Relaxed structures: Hf2CoNiSi4

In Hf2CoNiSi4, a fraction x of the Si atoms was replaced by Ge. Every composition used one cell of 16 atoms with 8 of these sites, and the atoms and the lattice relaxed.

Hf4Co2Ni2Si5Ge3 (Cm), relaxed in PBEsol:
{"group": "Cm", "cell": {"a": 10.593, "b": 7.639, "c": 6.252, "beta": 116.01}, "sites": [["Co", "2a", 0.0845, 0, 0.8989], ["Co", "2a", 0.1202, 0.5, 0.8838], ["Ge", "2a", 0.3111, 0, 0.2482], ["Ge", "4b", 0.1824, 0.2307, 0.7449], ["Hf", "2a", 0.0925, 0, 0.3871], ["Hf", "2a", 0.1068, 0.5, 0.4162], ["Hf", "4b", 0.3944, 0.2518, 0.5912], ["Ni", "4b", 0.4013, 0.2466, 0.1176], ["Si", "2a", 0.3128, 0.5, 0.2463], ["Si", "2a", 0.3586, 0.5, 0.8779], ["Si", "2a", 0.4146, 0, 0.9139], ["Si", "4b", 0.1214, 0.2569, 0.1101]]}

Hf4Co2Ni2Si5Ge3 (Cm), relaxed in HSE06:
{"group": "Cm", "cell": {"a": 10.59, "b": 7.652, "c": 6.299, "beta": 115.76}, "sites": [["Co", "2a", 0.086, 0, 0.9095], ["Co", "2a", 0.1233, 0.5, 0.8936], ["Ge", "2a", 0.3125, 0, 0.2446], ["Ge", "4b", 0.1797, 0.232, 0.7467], ["Hf", "2a", 0.0949, 0, 0.3904], ["Hf", "2a", 0.1078, 0.5, 0.4154], ["Hf", "4b", 0.392, 0.2509, 0.5897], ["Ni", "4b", 0.4003, 0.247, 0.1084], ["Si", "2a", 0.3149, 0.5, 0.2458], ["Si", "2a", 0.3571, 0.5, 0.8754], ["Si", "2a", 0.4152, 0, 0.9139], ["Si", "4b", 0.1222, 0.2565, 0.1109]]}

Hf2CoNiSi2Ge2 (Pm), relaxed in r2SCAN:
{"group": "Pm", "cell": {"a": 5.535, "b": 3.784, "c": 6.232, "beta": 115.35}, "sites": [["Co", "1a", 0.3174, 0, 0.1136], ["Ge", "1a", 0.3799, 0, 0.755], ["Ge", "1b", 0.6173, 0.5, 0.2488], ["Hf", "1a", 0.803, 0, 0.5954], ["Hf", "1b", 0.1968, 0.5, 0.4059], ["Ni", "1b", 0.6768, 0.5, 0.8814], ["Si", "1a", 0.8988, 0, 0.0884], ["Si", "1b", 0.1099, 0.5, 0.9116]]}

Hf2CoNiSi2Ge2 (Pm), relaxed in PBEsol:
{"group": "Pm", "cell": {"a": 5.463, "b": 3.784, "c": 6.181, "beta": 114.82}, "sites": [["Co", "1a", 0.3178, 0, 0.1163], ["Ge", "1a", 0.3767, 0, 0.7527], ["Ge", "1b", 0.6212, 0.5, 0.2505], ["Hf", "1a", 0.8021, 0, 0.5952], ["Hf", "1b", 0.1995, 0.5, 0.4062], ["Ni", "1b", 0.6754, 0.5, 0.8778], ["Si", "1a", 0.893, 0, 0.0936], ["Si", "1b", 0.1143, 0.5, 0.9076]]}

Hf2CoNiSi2Ge2 (Pm), relaxed in HSE06:
{"group": "Pm", "cell": {"a": 5.479, "b": 3.773, "c": 6.229, "beta": 114.4}, "sites": [["Co", "1a", 0.3146, 0, 0.1088], ["Ge", "1a", 0.3818, 0, 0.7556], ["Ge", "1b", 0.6157, 0.5, 0.2491], ["Hf", "1a", 0.802, 0, 0.5941], ["Hf", "1b", 0.197, 0.5, 0.4075], ["Ni", "1b", 0.6786, 0.5, 0.8855], ["Si", "1a", 0.8959, 0, 0.0919], ["Si", "1b", 0.1144, 0.5, 0.9074]]}

Hf4Co2Ni2SiGe7 (Cm), relaxed in PBEsol:
{"group": "Cm", "cell": {"a": 11.067, "b": 7.673, "c": 6.336, "beta": 117.18}, "sites": [["Co", "4b", 0.3546, 0.2526, 0.8798], ["Ge", "2a", 0.3615, 0, 0.1072], ["Ge", "2a", 0.4325, 0, 0.7427], ["Ge", "2a", 0.4336, 0.5, 0.7485], ["Ge", "4b", 0.0622, 0.2474, 0.251], ["Ge", "4b", 0.1434, 0.2511, 0.8957], ["Hf", "2a", 0.1488, 0.5, 0.5908], ["Hf", "2a", 0.1489, 0, 0.594], ["Hf", "4b", 0.3516, 0.2543, 0.4045], ["Ni", "2a", 0.1465, 0, 0.131], ["Ni", "2a", 0.149, 0.5, 0.1315], ["Si", "2a", 0.3555, 0.5, 0.0925]]}

Hf4Co2Ni2SiGe7 (Cm), relaxed in HSE06:
{"group": "Cm", "cell": {"a": 11.131, "b": 7.614, "c": 6.443, "beta": 117.32}, "sites": [["Co", "4b", 0.3578, 0.2528, 0.8855], ["Ge", "2a", 0.3613, 0, 0.1065], ["Ge", "2a", 0.4315, 0, 0.7441], ["Ge", "2a", 0.4318, 0.5, 0.7485], ["Ge", "4b", 0.0625, 0.2472, 0.2483], ["Ge", "4b", 0.1462, 0.2514, 0.8987], ["Hf", "2a", 0.1466, 0.5, 0.5891], ["Hf", "2a", 0.1474, 0, 0.5928], ["Hf", "4b", 0.3523, 0.2541, 0.4057], ["Ni", "2a", 0.1429, 0, 0.1239], ["Ni", "2a", 0.1459, 0.5, 0.1264], ["Si", "2a", 0.3551, 0.5, 0.0922]]}

Hf2CoNiGe4 (Pm), relaxed in r2SCAN:
{"group": "Pm", "cell": {"a": 5.622, "b": 3.84, "c": 6.29, "beta": 115.07}, "sites": [["Co", "1a", 0.336, 0, 0.1243], ["Ge", "1a", 0.3762, 0, 0.7503], ["Ge", "1a", 0.8951, 0, 0.1018], ["Ge", "1b", 0.1127, 0.5, 0.897], ["Ge", "1b", 0.6209, 0.5, 0.2545], ["Hf", "1a", 0.7941, 0, 0.5925], ["Hf", "1b", 0.206, 0.5, 0.4081], ["Ni", "1b", 0.6592, 0.5, 0.8716]]}

Hf2CoNiGe4 (Pm), relaxed in PBEsol:
{"group": "Pm", "cell": {"a": 5.551, "b": 3.849, "c": 6.234, "beta": 114.88}, "sites": [["Co", "1a", 0.3359, 0, 0.1264], ["Ge", "1a", 0.3742, 0, 0.7484], ["Ge", "1a", 0.8909, 0, 0.1047], ["Ge", "1b", 0.1151, 0.5, 0.8957], ["Ge", "1b", 0.6234, 0.5, 0.2556], ["Hf", "1a", 0.7947, 0, 0.5928], ["Hf", "1b", 0.2068, 0.5, 0.4078], ["Ni", "1b", 0.6589, 0.5, 0.8686]]}

Hf2CoNiGe4 (Pm), relaxed in HSE06:
{"group": "Pm", "cell": {"a": 5.597, "b": 3.808, "c": 6.31, "beta": 114.2}, "sites": [["Co", "1a", 0.3386, 0, 0.1215], ["Ge", "1a", 0.3763, 0, 0.7513], ["Ge", "1a", 0.8932, 0, 0.1011], ["Ge", "1b", 0.1143, 0.5, 0.8967], ["Ge", "1b", 0.621, 0.5, 0.255], ["Hf", "1a", 0.7939, 0, 0.5913], ["Hf", "1b", 0.2049, 0.5, 0.4088], ["Ni", "1b", 0.6577, 0.5, 0.8743]]}
